Orthorhombic GdBS3 from first principles

The starting structure is that of CeBS3 (Pna21), with Ce replaced by Gd.

VASP relaxed the atoms and the lattice in PBE+U, with PBE PAW potentials (B, S, Gd), a 520 eV cutoff, Gaussian smearing of 0.05 eV, U = 6 eV on Gd f and 3×4×3 k-points along the computed cell's own vectors. The spins are collinear and spin–orbit coupling is left out, so no moment has an orbital part. An atom's moment is the part within a sphere round it, so the atoms' moments needn't add up to the cell's. In a test, a search of spin orders like the one below ended with antiparallel spins for three in four known antiferromagnets, and with parallel ones for seven in eight ferromagnets.

Computing times, on virtual CPUs of a shared Intel Xeon server
Method | k-points | Work | Runs | Total CPU time
PBE+U (VASP) | 3×4×3 | 1 cell of 20 atoms, relaxed | 5 | 5 h
A total includes any relaxation, mostly from another method's geometry, and further runs for band edges, spin states, other properties or references, whose cells and meshes can differ.

The PBE+U formation energy is against the pure elements, each relaxed by the same method. It includes the fitted corrections of Wang et al. (2021) that the Materials Project uses: −0.503 eV for each S. In a test on known compounds, such values lay typically 0.05 eV per atom from measured enthalpies, and over 0.18 in one case of ten. It doesn't show whether the crystal is stable against other compounds.

The crystal is orthorhombic (Pna21). Its 20-atom cell in extended XYZ format, in Å:
20
Lattice="7.3039 0 0 0 6.1589 0 0 0 8.81" pbc="T T T"
B 6.261 0.626 5.057
B 1.043 5.533 0.652
B 4.695 3.706 0.652
B 2.609 2.453 5.057
S 3.606 3.832 2.086
S 3.697 2.327 6.491
S 0.046 0.753 6.491
S 7.258 5.406 2.086
S 4.925 5.1 8.302
S 2.378 1.059 3.897
S 6.03 2.021 3.897
S 1.273 4.138 8.302
S 5.786 2.257 0.4
S 1.518 3.902 4.805
S 5.17 5.336 4.805
S 2.134 0.823 0.4
Gd 2.772 5.818 6.539
Gd 4.532 0.341 2.134
Gd 0.88 2.738 2.134
Gd 6.424 3.421 6.539

Spin moments in μB, in the same order of atoms:
PBE+U: 0.00 0.00 0.00 0.00 −0.01 −0.01 0.01 0.01 0.00 0.00 0.00 0.00 0.00 0.00 0.00 0.00 6.87 6.87 −6.87 −6.87

Property | Method and value
Net spin moment of the 20-atom cell | PBE+U gives 0.00 μB
Formation energy | PBE+U gives −1.512 eV/atom
Volume | PBE+U gives 19.82 Å³ per atom

In PBE+U the state given has antiparallel spins that cancel, and a gap at the computed k-points. Its spins started with sizes of 7 μB on Gd. The crystal was first relaxed from a start with parallel spins, and two other patterns of signs were then tried at that geometry. The lower lay 1 meV per atom of Gd below the first state, so it was relaxed in its turn and is the one given. The first had parallel spins, with a net moment of 28.00 μB for this cell. So small a difference leaves the true order open. The relaxation kept the symmetry of the atoms and their starting spins. Any distortions of under 0.02 Å were then averaged out.